Relaxed structures: In2GaAlN4

One point defect at a time was put into In2GaAlN4: In-on-Ga antisite; Al-on-In antisite (site 1 of 2); Ga-on-In antisite (site 1 of 2). The perfect cell has 32 atoms. Its lattice was held, and the atoms relaxed.

A neutral In-on-Ga antisite in In2GaAlN4 (I-4), 32-atom cell, relaxed in PBEsol (VASP):
{"group": "I-4", "cell": {"a": 6.692, "c": 18.56}, "sites": [["Al", "8g", 0.2464, 0.7527, 0.6269], ["Ga", "2b", 0, 0, 0.5], ["Ga", "2c", 0, 0.5, 0.25], ["Ga", "2d", 0, 0.5, 0.75], ["In", "2a", 0, 0, 0], ["In", "4e", 0, 0, 0.2464], ["In", "4f", 0, 0.5, 0.0004], ["In", "8g", 0.2449, 0.7547, 0.373], ["N", "8g", 0.0219, 0.2491, 0.9302], ["N", "8g", 0.0228, 0.7287, 0.1854], ["N", "8g", 0.024, 0.7363, 0.6891], ["N", "8g", 0.0246, 0.231, 0.4363]]}

A neutral Al-on-In antisite (site 1 of 2) in In2GaAlN4 (I-4), 32-atom cell, relaxed in PBEsol (VASP):
{"group": "I-4", "cell": {"a": 6.692, "c": 18.56}, "sites": [["Al", "2a", 0, 0, 0], ["Al", "4e", 0, 0, 0.2526], ["Al", "4f", 0, 0.5, 0.0005], ["Ga", "8g", 0.2461, 0.7534, 0.1228], ["In", "2b", 0, 0, 0.5], ["In", "2c", 0, 0.5, 0.25], ["In", "2d", 0, 0.5, 0.75], ["In", "8g", 0.2454, 0.2456, 0.123], ["N", "8g", 0.0176, 0.2734, 0.4388], ["N", "8g", 0.0178, 0.7698, 0.6859], ["N", "8g", 0.0179, 0.2515, 0.9457], ["N", "8g", 0.0189, 0.7754, 0.1896]]}

A neutral Ga-on-In antisite (site 1 of 2) in In2GaAlN4 (I-4), 32-atom cell, relaxed in PBEsol (VASP):
{"group": "I-4", "cell": {"a": 6.692, "c": 18.56}, "sites": [["Al", "4e", 0, 0, 0.252], ["Al", "4f", 0, 0.5, 0.0008], ["Ga", "2a", 0, 0, 0], ["Ga", "8g", 0.2468, 0.7526, 0.1234], ["In", "2b", 0, 0, 0.5], ["In", "2c", 0, 0.5, 0.25], ["In", "2d", 0, 0.5, 0.75], ["In", "8g", 0.2463, 0.2465, 0.1235], ["N", "8g", 0.0177, 0.2732, 0.4387], ["N", "8g", 0.0179, 0.2572, 0.944], ["N", "8g", 0.0179, 0.7705, 0.6865], ["N", "8g", 0.0187, 0.775, 0.1895]]}
